Relaxed structures: HfO2

In HfO2, every Hf atom was replaced by Ti, Zr or Sn. Each began in the structure of HfO2, and the atoms and the lattice relaxed within its symmetry.

HfO2 (P21/c), relaxed in r2SCAN+rVV10 (VASP):
{"group": "P2_1/c", "cell": {"a": 5.073, "b": 5.162, "c": 5.24, "beta": 99.3}, "sites": [["Hf", "4e", 0.2767, 0.0413, 0.2079], ["O", "4e", 0.0735, 0.1596, 0.838], ["O", "4e", 0.4465, 0.7415, 0.9807]]}

TiO2 (P21/c), held on the lattice of HfO2, relaxed in PBEsol (VASP):
{"group": "P2_1/c", "cell": {"a": 5.078, "b": 5.157, "c": 5.246, "beta": 99.65}, "sites": [["O", "4e", 0.0195, 0.2019, 0.8928], ["O", "4e", 0.4811, 0.2022, 0.607], ["Ti", "4e", 0.2501, 0.0829, 0.2499]]}

TiO2 (P21/c), held on the lattice of HfO2, relaxed in r2SCAN+rVV10 (VASP):
{"group": "P2_1/c", "cell": {"a": 5.074, "b": 5.162, "c": 5.241, "beta": 99.31}, "sites": [["O", "4e", 0.0176, 0.2049, 0.8949], ["O", "4e", 0.4828, 0.2051, 0.6049], ["Ti", "4e", 0.2501, 0.0803, 0.2499]]}
